Relaxed structures: HfCoAl2

In HfCoAl2, one Hf atom in 8 was replaced by Ti, Zr or Ta. All runs used one cell of 32 atoms, in which the atoms and the lattice relaxed.

HfCoAl2 (P4/mmm), spin-polarized, relaxed in r2SCAN:
{"group": "P4/mmm", "cell": {"a": 2.94, "c": 6.909}, "sites": [["Al", "2h", 0.5, 0.5, 0.3039], ["Co", "1b", 0, 0, 0.5], ["Hf", "1a", 0, 0, 0]]}

HfCoAl2 (P4/mmm), spin-polarized, relaxed in PBEsol:
{"group": "P4/mmm", "cell": {"a": 2.904, "c": 6.948}, "sites": [["Al", "2h", 0.5, 0.5, 0.3022], ["Co", "1b", 0, 0, 0.5], ["Hf", "1a", 0, 0, 0]]}

HfCoAl2 (P4/mmm), spin-polarized, relaxed in r2SCAN+rVV10:
{"group": "P4/mmm", "cell": {"a": 2.932, "c": 6.893}, "sites": [["Al", "2h", 0.5, 0.5, 0.3037], ["Co", "1b", 0, 0, 0.5], ["Hf", "1a", 0, 0, 0]]}

HfCoAl2 (P4/mmm), spin-polarized, relaxed in HSE06:
{"group": "P4/mmm", "cell": {"a": 2.966, "c": 6.957}, "sites": [["Al", "2h", 0.5, 0.5, 0.3025], ["Co", "1b", 0, 0, 0.5], ["Hf", "1a", 0, 0, 0]]}

HfCoAl2 (P4/mmm), spin-polarized, relaxed in HSE12s (doubtful):
{"group": "P4/mmm", "cell": {"a": 3.012, "c": 7.064}, "sites": [["Al", "2h", 0.5, 0.5, 0.2924], ["Co", "1b", 0, 0, 0.5], ["Hf", "1a", 0, 0, 0]]}

Ti substituting for Hf in HfCoAl2 (P4/mmm), 1 in 8, spin-polarized, relaxed in r2SCAN:
{"group": "I4/mmm", "cell": {"a": 8.275, "c": 13.819}, "sites": [["Al", "16n", 0, 0.248, 0.1519], ["Al", "16n", 0, 0.2502, 0.3487], ["Co", "4d", 0, 0.5, 0.25], ["Co", "4e", 0, 0, 0.2516], ["Co", "8f", 0.25, 0.25, 0.25], ["Hf", "2b", 0, 0, 0.5], ["Hf", "4c", 0, 0.5, 0], ["Hf", "8h", 0.2465, 0.2465, 0], ["Ti", "2a", 0, 0, 0]]}

Ti substituting for Hf in HfCoAl2 (P4/mmm), 1 in 8, spin-polarized, relaxed in PBEsol:
{"group": "I4/mmm", "cell": {"a": 8.174, "c": 13.889}, "sites": [["Al", "16n", 0, 0.2473, 0.1506], ["Al", "16n", 0, 0.2507, 0.3495], ["Co", "4d", 0, 0.5, 0.25], ["Co", "4e", 0, 0, 0.2521], ["Co", "8f", 0.25, 0.25, 0.25], ["Hf", "2b", 0, 0, 0.5], ["Hf", "4c", 0, 0.5, 0], ["Hf", "8h", 0.2467, 0.2467, 0], ["Ti", "2a", 0, 0, 0]]}

Ti substituting for Hf in HfCoAl2 (P4/mmm), 1 in 8, spin-polarized, relaxed in r2SCAN+rVV10:
{"group": "I4/mmm", "cell": {"a": 8.255, "c": 13.787}, "sites": [["Al", "16n", 0, 0.248, 0.1518], ["Al", "16n", 0, 0.2502, 0.3488], ["Co", "4d", 0, 0.5, 0.25], ["Co", "4e", 0, 0, 0.2516], ["Co", "8f", 0.25, 0.25, 0.25], ["Hf", "2b", 0, 0, 0.5], ["Hf", "4c", 0, 0.5, 0], ["Hf", "8h", 0.2466, 0.2466, 0], ["Ti", "2a", 0, 0, 0]]}

Ti substituting for Hf in HfCoAl2 (P4/mmm), 1 in 8, spin-polarized, relaxed in HSE06 (doubtful):
{"group": "I4/mmm", "cell": {"a": 8.343, "c": 13.901}, "sites": [["Al", "16n", 0, 0.2473, 0.1515], ["Al", "16n", 0, 0.249, 0.3492], ["Co", "4d", 0, 0.5, 0.25], ["Co", "4e", 0, 0, 0.2511], ["Co", "8f", 0.25, 0.25, 0.25], ["Hf", "2b", 0, 0, 0.5], ["Hf", "4c", 0, 0.5, 0], ["Hf", "8h", 0.2462, 0.2462, 0], ["Ti", "2a", 0, 0, 0]]}

Ti substituting for Hf in HfCoAl2 (P4/mmm), 1 in 8, spin-polarized, relaxed in HSE12s (doubtful):
{"group": "I4/mmm", "cell": {"a": 8.478, "c": 14.1}, "sites": [["Al", "16n", 0, 0.2483, 0.147], ["Al", "16n", 0, 0.2502, 0.3544], ["Co", "4d", 0, 0.5, 0.25], ["Co", "4e", 0, 0, 0.2524], ["Co", "8f", 0.25, 0.25, 0.25], ["Hf", "2b", 0, 0, 0.5], ["Hf", "4c", 0, 0.5, 0], ["Hf", "8h", 0.246, 0.246, 0], ["Ti", "2a", 0, 0, 0]]}

Zr substituting for Hf in HfCoAl2 (P4/mmm), 1 in 8, spin-polarized, relaxed in r2SCAN:
{"group": "I4/mmm", "cell": {"a": 8.32, "c": 13.832}, "sites": [["Al", "16n", 0, 0.2497, 0.3478], ["Al", "16n", 0, 0.2508, 0.1521], ["Co", "4d", 0, 0.5, 0.25], ["Co", "4e", 0, 0, 0.2492], ["Co", "8f", 0.25, 0.25, 0.25], ["Hf", "2b", 0, 0, 0.5], ["Hf", "4c", 0, 0.5, 0], ["Hf", "8h", 0.2492, 0.2492, 0.5], ["Zr", "2a", 0, 0, 0]]}

Zr substituting for Hf in HfCoAl2 (P4/mmm), 1 in 8, spin-polarized, relaxed in PBEsol:
{"group": "I4/mmm", "cell": {"a": 8.219, "c": 13.902}, "sites": [["Al", "16n", 0, 0.2496, 0.3487], ["Al", "16n", 0, 0.2507, 0.1512], ["Co", "4d", 0, 0.5, 0.25], ["Co", "4e", 0, 0, 0.249], ["Co", "8f", 0.25, 0.25, 0.25], ["Hf", "2b", 0, 0, 0.5], ["Hf", "4c", 0, 0.5, 0], ["Hf", "8h", 0.2492, 0.2492, 0.5], ["Zr", "2a", 0, 0, 0]]}

Zr substituting for Hf in HfCoAl2 (P4/mmm), 1 in 8, spin-polarized, relaxed in r2SCAN+rVV10:
{"group": "I4/mmm", "cell": {"a": 8.299, "c": 13.802}, "sites": [["Al", "16n", 0, 0.2497, 0.348], ["Al", "16n", 0, 0.2508, 0.152], ["Co", "4d", 0, 0.5, 0.25], ["Co", "4e", 0, 0, 0.2492], ["Co", "8f", 0.25, 0.25, 0.25], ["Hf", "2b", 0, 0, 0.5], ["Hf", "4c", 0, 0.5, 0], ["Hf", "8h", 0.2492, 0.2492, 0.5], ["Zr", "2a", 0, 0, 0]]}

Zr substituting for Hf in HfCoAl2 (P4/mmm), 1 in 8, spin-polarized, relaxed in HSE06:
{"group": "I4/mmm", "cell": {"a": 8.393, "c": 13.922}, "sites": [["Al", "16n", 0, 0.2503, 0.3486], ["Al", "16n", 0, 0.2512, 0.1514], ["Co", "4d", 0, 0.5, 0.25], ["Co", "4e", 0, 0, 0.2491], ["Co", "8f", 0.25, 0.25, 0.25], ["Hf", "2b", 0, 0, 0.5], ["Hf", "4c", 0, 0.5, 0], ["Hf", "8h", 0.2494, 0.2494, 0.5], ["Zr", "2a", 0, 0, 0]]}

Zr substituting for Hf in HfCoAl2 (P4/mmm), 1 in 8, spin-polarized, relaxed in HSE12s (doubtful):
{"group": "I4/mmm", "cell": {"a": 8.524, "c": 14.132}, "sites": [["Al", "16n", 0, 0.2496, 0.3536], ["Al", "16n", 0, 0.2507, 0.1463], ["Co", "4d", 0, 0.5, 0.25], ["Co", "4e", 0, 0, 0.2491], ["Co", "8f", 0.25, 0.25, 0.25], ["Hf", "2b", 0, 0, 0.5], ["Hf", "4c", 0, 0.5, 0], ["Hf", "8h", 0.2492, 0.2492, 0.5], ["Zr", "2a", 0, 0, 0]]}

Ta substituting for Hf in HfCoAl2 (P4/mmm), 1 in 8, spin-polarized, relaxed in r2SCAN:
{"group": "I4/mmm", "cell": {"a": 8.282, "c": 13.796}, "sites": [["Al", "16n", 0, 0.2478, 0.1515], ["Al", "16n", 0, 0.2505, 0.3484], ["Co", "4d", 0, 0.5, 0.25], ["Co", "4e", 0, 0, 0.2508], ["Co", "8f", 0.25, 0.25, 0.25], ["Hf", "2b", 0, 0, 0.5], ["Hf", "4c", 0, 0.5, 0], ["Hf", "8h", 0.2465, 0.2465, 0], ["Ta", "2a", 0, 0, 0]]}

Ta substituting for Hf in HfCoAl2 (P4/mmm), 1 in 8, spin-polarized, relaxed in PBEsol:
{"group": "I4/mmm", "cell": {"a": 8.198, "c": 13.832}, "sites": [["Al", "16n", 0, 0.2478, 0.1505], ["Al", "16n", 0, 0.2504, 0.3493], ["Co", "4d", 0, 0.5, 0.25], ["Co", "4e", 0, 0, 0.2507], ["Co", "8f", 0.25, 0.25, 0.25], ["Hf", "2b", 0, 0, 0.5], ["Hf", "4c", 0, 0.5, 0], ["Hf", "8h", 0.247, 0.247, 0], ["Ta", "2a", 0, 0, 0]]}

Ta substituting for Hf in HfCoAl2 (P4/mmm), 1 in 8, spin-polarized, relaxed in r2SCAN+rVV10:
{"group": "I4/mmm", "cell": {"a": 8.263, "c": 13.763}, "sites": [["Al", "16n", 0, 0.2478, 0.1514], ["Al", "16n", 0, 0.2505, 0.3485], ["Co", "4d", 0, 0.5, 0.25], ["Co", "4e", 0, 0, 0.2507], ["Co", "8f", 0.25, 0.25, 0.25], ["Hf", "2b", 0, 0, 0.5], ["Hf", "4c", 0, 0.5, 0], ["Hf", "8h", 0.2466, 0.2466, 0], ["Ta", "2a", 0, 0, 0]]}

Ta substituting for Hf in HfCoAl2 (P4/mmm), 1 in 8, spin-polarized, relaxed in HSE06 (doubtful):
{"group": "I4/mmm", "cell": {"a": 8.351, "c": 13.874}, "sites": [["Al", "16n", 0, 0.2468, 0.151], ["Al", "16n", 0, 0.2495, 0.3489], ["Co", "4d", 0, 0.5, 0.25], ["Co", "4e", 0, 0, 0.2505], ["Co", "8f", 0.25, 0.25, 0.25], ["Hf", "2b", 0, 0, 0.5], ["Hf", "4c", 0, 0.5, 0], ["Hf", "8h", 0.2462, 0.2462, 0], ["Ta", "2a", 0, 0, 0]]}

Ta substituting for Hf in HfCoAl2 (P4/mmm), 1 in 8, spin-polarized, relaxed in HSE12s (doubtful):
{"group": "I4/mmm", "cell": {"a": 8.485, "c": 14.069}, "sites": [["Al", "16n", 0, 0.2463, 0.1463], ["Al", "16n", 0, 0.2496, 0.3542], ["Co", "4d", 0, 0.5, 0.25], ["Co", "4e", 0, 0, 0.2519], ["Co", "8f", 0.25, 0.25, 0.25], ["Hf", "2b", 0, 0, 0.5], ["Hf", "4c", 0, 0.5, 0], ["Hf", "8h", 0.2461, 0.2461, 0], ["Ta", "2a", 0, 0, 0]]}
